Relaxed structures: Cu2InAlO4

Films of Cu2InAlO4 with (010) faces were cut to different thicknesses. Each has the bulk's composition, and bare surfaces. Indices refer to the conventional cell of the ordered crystal (C2/m). On the hexagonal axes of the simpler crystal in which Al and In aren't told apart, (010) is of the type {11-20}. The in-plane lattice was held at the bulk's, and all atoms relaxed.

Cu2InAlO4 (C2/m), relaxed in LDA (Quantum ESPRESSO):
{"group": "C2/m", "cell": {"a": 11.391, "b": 3.012, "c": 5.357, "beta": 98.22}, "sites": [["Al", "2b", 0, 0.5, 0], ["Cu", "4i", 0.248, 0, 0.2105], ["In", "2c", 0, 0, 0.5], ["O", "4i", 0.0871, 0, 0.1683], ["O", "4i", 0.0906, 0.5, 0.7306]]}

The (010) surface of Cu2InAlO4 (C2/m), 4.5 Å film, relaxed in LDA (Quantum ESPRESSO):
24
Lattice="5.356 0.0015 0 -1.6319 11.2742 0 0 0 16.0172" pbc="T T F"
O 3.923 0.953 6.414
O -0.199 10.323 6.414
In 1.862 5.638 6.493
Cu 3.752 2.774 6.621
O 3.602 4.586 6.609
O 0.122 6.689 6.609
Cu -0.028 8.502 6.621
Al 0 0 6.722
In 2.678 0.001 8.009
O 0.823 1.029 8.009
Cu 0.685 2.825 8.009
O 0.73 4.599 8.009
Al -0.816 5.637 8.009
O 2.994 6.677 8.009
Cu 3.04 8.45 8.009
O 2.901 10.246 8.009
Al 0 0 9.295
Cu 3.752 2.774 9.397
O 3.602 4.586 9.408
O 0.122 6.689 9.408
Cu -0.028 8.502 9.397
In 1.862 5.638 9.524
O 3.923 0.953 9.603
O -0.199 10.323 9.603

The (010) surface of Cu2InAlO4 (C2/m), 6.0 Å film, relaxed in LDA (Quantum ESPRESSO):
32
Lattice="5.356 0.0015 0 -1.6319 11.2742 0 0 0 17.5259" pbc="T T F"
O 3.976 0.947 6.427
O -0.252 10.329 6.427
O 3.611 4.577 6.537
In 1.862 5.638 6.51
O 0.113 6.699 6.537
Cu 3.79 2.766 6.606
Cu -0.065 8.51 6.606
Al 0 0 6.944
In 2.678 0.001 7.842
Al -0.816 5.637 7.787
O 0.762 4.615 7.98
O 2.962 6.661 7.98
O 0.827 1.009 8.183
Cu 0.758 2.822 8.155
Cu 2.967 8.454 8.155
O 2.897 10.267 8.183
O 3.713 4.629 9.343
O 0.011 6.646 9.343
Cu 3.783 2.817 9.371
Cu -0.058 8.459 9.371
O 3.778 1.024 9.546
O -0.054 10.252 9.546
Al 0 0 9.738
In 1.862 5.638 9.684
Al -0.816 5.637 10.582
Cu 0.75 2.873 10.92
Cu 2.974 8.403 10.92
In 2.678 0.001 11.016
O 0.929 1.062 10.989
O 2.795 10.214 10.989
O 0.564 4.692 11.099
O 3.16 6.584 11.099

The (010) surface of Cu2InAlO4 (C2/m), 7.5 Å film, relaxed in LDA (Quantum ESPRESSO):
40
Lattice="5.356 0.0015 0 -1.6319 11.2742 0 0 0 19.0345" pbc="T T F"
O 3.954 0.943 6.382
O -0.23 10.333 6.382
In 1.862 5.638 6.483
Cu 3.781 2.758 6.635
Cu -0.057 8.517 6.635
O 3.6 4.56 6.664
O 0.124 6.716 6.664
Al 0 0 6.832
In 2.678 0.001 7.854
O 0.758 4.605 7.972
Al -0.816 5.637 7.974
O 2.967 6.67 7.972
O 0.794 1.011 8.107
Cu 0.705 2.818 8.122
Cu 3.019 8.458 8.122
O 2.93 10.265 8.107
Al 0 0 9.517
O 3.719 1 9.517
Cu 3.757 2.832 9.517
O 3.77 4.665 9.517
In 1.862 5.638 9.517
O -0.045 6.61 9.517
Cu -0.033 8.443 9.517
O 0.005 10.276 9.517
O 0.794 1.011 10.927
Cu 0.705 2.818 10.912
Cu 3.019 8.458 10.912
O 2.93 10.265 10.927
O 0.758 4.605 11.063
Al -0.816 5.637 11.06
O 2.967 6.67 11.063
In 2.678 0.001 11.18
Al 0 0 12.203
Cu 3.781 2.758 12.4
O 3.6 4.56 12.37
O 0.124 6.716 12.37
Cu -0.057 8.517 12.4
In 1.862 5.638 12.552
O 3.954 0.943 12.652
O -0.23 10.333 12.652
